Relaxed structures: FeCo2Al4

In FeCo2Al4, every Al atom was replaced by Mg, In or Sn. Each began in the structure of FeCo2Al4, and the atoms and the lattice relaxed within its symmetry.

FeCo2Al4 (I4/mmm), spin-polarized, relaxed in optB88-vdW (VASP):
{"group": "I4/mmm", "cell": {"a": 5.658, "c": 5.684}, "sites": [["Al", "8f", 0.25, 0.25, 0.25], ["Co", "4c", 0, 0.5, 0], ["Fe", "2a", 0, 0, 0]]}

FeCo2Al4 (I4/mmm), spin-polarized, relaxed in BEEF-vdW (VASP):
{"group": "I4/mmm", "cell": {"a": 5.674, "c": 5.721}, "sites": [["Al", "8f", 0.25, 0.25, 0.25], ["Co", "4c", 0, 0.5, 0], ["Fe", "2a", 0, 0, 0]]}

FeCo2Mg4 (I4/mmm), spin-polarized, unstable to distortion according to a learned potential, relaxed in BEEF-vdW (VASP):
{"group": "I4/mmm", "cell": {"a": 6.05, "c": 6.453}, "sites": [["Co", "4c", 0, 0.5, 0], ["Fe", "2a", 0, 0, 0], ["Mg", "8f", 0.25, 0.25, 0.25]]}

FeCo2Mg4 (I4/mmm), spin-polarized, unstable to distortion according to a learned potential, relaxed in r2SCAN (our DFT code) (doubtful):
{"group": "I4/mmm", "cell": {"a": 5.824, "c": 7.096}, "sites": [["Co", "4c", 0, 0.5, 0], ["Fe", "2a", 0, 0, 0], ["Mg", "8f", 0.25, 0.25, 0.25]]}

FeCo2Sn4 (I4/mmm), spin-polarized, unstable to distortion according to a learned potential, relaxed in optB88-vdW (VASP):
{"group": "I4/mmm", "cell": {"a": 6.266, "c": 6.329}, "sites": [["Co", "4c", 0, 0.5, 0], ["Fe", "2a", 0, 0, 0], ["Sn", "8f", 0.25, 0.25, 0.25]]}

FeCo2Sn4 (I4/mmm), spin-polarized, unstable to distortion according to a learned potential, relaxed in BEEF-vdW (VASP):
{"group": "I4/mmm", "cell": {"a": 6.304, "c": 6.363}, "sites": [["Co", "4c", 0, 0.5, 0], ["Fe", "2a", 0, 0, 0], ["Sn", "8f", 0.25, 0.25, 0.25]]}

FeCo2Sn4 (I4/mmm), spin-polarized, unstable to distortion according to a learned potential, relaxed in r2SCAN (our DFT code) (doubtful):
{"group": "I4/mmm", "cell": {"a": 6.261, "c": 6.224}, "sites": [["Co", "4c", 0, 0.5, 0], ["Fe", "2a", 0, 0, 0], ["Sn", "8f", 0.25, 0.25, 0.25]]}

FeCo2Mg4 (I4/mmm), held on the lattice of FeCo2Al4, spin-polarized, relaxed in PBEsol (our DFT code):
{"group": "I4/mmm", "cell": {"a": 5.618, "c": 5.639}, "sites": [["Co", "4c", 0, 0.5, 0], ["Fe", "2a", 0, 0, 0], ["Mg", "8f", 0.25, 0.25, 0.25]]}

FeCo2Mg4 (I4/mmm), held on the lattice of FeCo2Al4, spin-polarized, relaxed in BEEF-vdW (VASP):
{"group": "I4/mmm", "cell": {"a": 5.674, "c": 5.721}, "sites": [["Co", "4c", 0, 0.5, 0], ["Fe", "2a", 0, 0, 0], ["Mg", "8f", 0.25, 0.25, 0.25]]}

FeCo2Mg4 (I4/mmm), held on the lattice of FeCo2Al4, spin-polarized, relaxed in r2SCAN (our DFT code) (doubtful):
{"group": "I4/mmm", "cell": {"a": 5.644, "c": 5.736}, "sites": [["Co", "4c", 0, 0.5, 0], ["Fe", "2a", 0, 0, 0], ["Mg", "8f", 0.25, 0.25, 0.25]]}
